Relaxed structures: BiSb3Se2Te4

Sheets with different numbers of (100) layers were taken from layered BiSb3Se2Te4, stacked as in the bulk. Indices refer to the conventional cell of the ordered crystal (Cm). On the hexagonal axes of the simpler crystal in which Sb and Bi aren't told apart, (100) is of the type {0001}. Each sheet stands free in vacuum, and its atoms and in-plane lattice relaxed.

BiSb3Se2Te4 (Cm), relaxed in PBE+D3(BJ) (VASP):
{"group": "Cm", "cell": {"a": 19.773, "b": 4.214, "c": 7.308, "beta": 97.03}, "sites": [["Bi", "2a", 0.3401, 0, 0.4472], ["Sb", "2a", 0.1581, 0, 0.053], ["Sb", "2a", 0.16, 0.5, 0.5537], ["Sb", "2a", 0.3412, 0.5, 0.9457], ["Se", "2a", 0.2479, 0.5, 0.2462], ["Se", "2a", 0.249, 0, 0.7528], ["Te", "2a", 0.0705, 0, 0.3585], ["Te", "2a", 0.0708, 0.5, 0.8558], ["Te", "2a", 0.4306, 0, 0.1362], ["Te", "2a", 0.4319, 0.5, 0.6509]]}

BiSb3Se2Te4 (Cm), relaxed in r2SCAN+D3(BJ) (VASP):
{"group": "Cm", "cell": {"a": 20.473, "b": 4.219, "c": 7.319, "beta": 96.81}, "sites": [["Bi", "2a", 0.3366, 0, 0.4461], ["Sb", "2a", 0.1599, 0, 0.0541], ["Sb", "2a", 0.1631, 0.5, 0.5546], ["Sb", "2a", 0.3398, 0.5, 0.9439], ["Se", "2a", 0.2479, 0.5, 0.2489], ["Se", "2a", 0.2493, 0, 0.7509], ["Te", "2a", 0.0768, 0.5, 0.8583], ["Te", "2a", 0.0771, 0, 0.3606], ["Te", "2a", 0.4243, 0, 0.1341], ["Te", "2a", 0.4252, 0.5, 0.6485]]}

A sheet of BiSb3Se2Te4 (Cm), 1 layer, relaxed in PBE+D3(BJ) (VASP):
10
Lattice="7.2642 0 0 0 4.1896 0 0 0 20.0939" pbc="T T F"
Te 2.365 0 6.472
Te 6.121 2.095 6.505
Sb 0.021 0 8.264
Bi 3.634 2.095 8.277
Se 4.864 0 10.115
Se 1.194 2.095 10.088
Sb 2.42 0 11.848
Sb 6.053 2.095 11.899
Te 0.012 0 13.625
Te 3.623 2.095 13.605

A sheet of BiSb3Se2Te4 (Cm), 1 layer, relaxed in r2SCAN+D3(BJ) (VASP):
10
Lattice="7.2992 0 0 0 4.2061 0 0 0 20.0939" pbc="T T F"
Te 2.383 0 6.489
Te 6.144 2.103 6.511
Sb 0.029 0 8.228
Bi 3.649 2.103 8.295
Se 4.869 0 10.116
Se 1.214 2.103 10.083
Sb 2.436 0 11.844
Sb 6.078 2.103 11.921
Te 0.008 0 13.615
Te 3.644 2.103 13.593

A sheet of BiSb3Se2Te4 (Cm), 2 layers, relaxed in PBE+D3(BJ) (VASP):
20
Lattice="7.2833 0 0 0 4.1981 0 0 0 29.9027" pbc="T T F"
Te 2.366 0 6.442
Te 6.136 2.099 6.476
Sb 0.015 0 8.229
Bi 3.639 2.099 8.238
Se 4.876 0 10.07
Se 1.201 2.099 10.051
Sb 2.429 0 11.803
Sb 6.069 2.099 11.841
Te 0.013 0 13.564
Te 3.637 2.099 13.571
Te 1.175 2.099 16.331
Te 4.917 0 16.355
Bi 2.437 0 18.144
Sb 6.094 2.099 18.117
Se 7.269 0 19.936
Se 3.677 2.099 19.966
Sb 4.87 0 21.746
Sb 1.224 2.099 21.693
Te 2.428 0 23.443
Te 6.095 2.099 23.465

A sheet of BiSb3Se2Te4 (Cm), 2 layers, relaxed in r2SCAN+D3(BJ) (VASP):
20
Lattice="7.3078 0 0 0 4.2118 0 0 0 29.9027" pbc="T T F"
Te 2.384 0 6.297
Te 6.151 2.106 6.319
Sb 0.026 0 8.033
Bi 3.651 2.106 8.097
Se 4.875 0 9.914
Se 1.217 2.106 9.887
Sb 2.439 0 11.64
Sb 6.085 2.106 11.708
Te 0.009 0 13.4
Te 3.649 2.106 13.396
Te 4.936 0 16.524
Te 1.18 2.106 16.505
Sb 6.125 2.106 18.244
Bi 2.444 0 18.313
Se 0.003 0 20.091
Se 3.667 2.106 20.125
Sb 4.879 0 21.926
Sb 1.231 2.106 21.851
Te 2.439 0 23.594
Te 6.107 2.106 23.617
